Computed properties of Cu2NiSn (Ama2)

The starting structure is that of Cu3Sn (P6_3/mmc), with 1/3 of the Cu replaced by Ni in one ordered arrangement.

How was it computed?
The geometry is from PBE (VASP, 500 eV cutoff) under symmetry constraints. Values from the machine-learned potential MACE-MPA-0 follow a separate relaxation.

Computing times, on virtual CPUs of a shared server
Method | k-points | One run
PBE (VASP) | 8×7×7 | 2.8 min on 4 CPUs
MACE-MPA-0 | n/a | under 1 s on 1 CPU
One run is the wall time to compute the 8-atom cell from scratch, at fixed geometry with those k-points, plus any analysis of its bands, orbitals and charges, which differs between methods.

The density of states is a broadened average over interpolated bands, and can be 20% or more from the value at the Fermi level itself. The properties listed below are for a state with no moment on Ni.

Where are the atoms?
data_Cu2NiSn
_symmetry_space_group_name_H-M 'Ama2'
_symmetry_Int_Tables_number 40
_cell_length_a 4.321
_cell_length_b 9.433
_cell_length_c 5.499
_cell_angle_alpha 90
_cell_angle_beta 90
_cell_angle_gamma 90
loop_
_atom_site_label
_atom_site_fract_x
_atom_site_fract_y
_atom_site_fract_z
Ni1 0.25 0.0856 0.2436
Cu1 0.25 0.3462 0.4979
Cu2 0.25 0.079 0.7668
Sn1 0.75 0.1633 0.4917

What does the calculation predict?
Property | PBE | MACE-MPA-0
Formation energy (eV/atom) | −0.054 | −0.060
Volume per atom (Å³) | 14.01 | 13.88
Bulk modulus (GPa) | n/a | 123
Density of states at E_F (states/eV per atom) | 0.47 | n/a

It has no band gap in PBE, and the states at the Fermi level are mainly Ni d and Cu d. With 11×10×10 k-points in place of 8×7×7, PBE gives a density of states at E_F of 0.51 states/eV per atom.

What has been measured?
A sample of this composition has been made, with a cell that fits Fm-3m (Schmetterer et al., 2014).

What is known of its stability?
At 0 K, MACE-MPA-0 finds no imaginary vibration in a supercell of 64 atoms.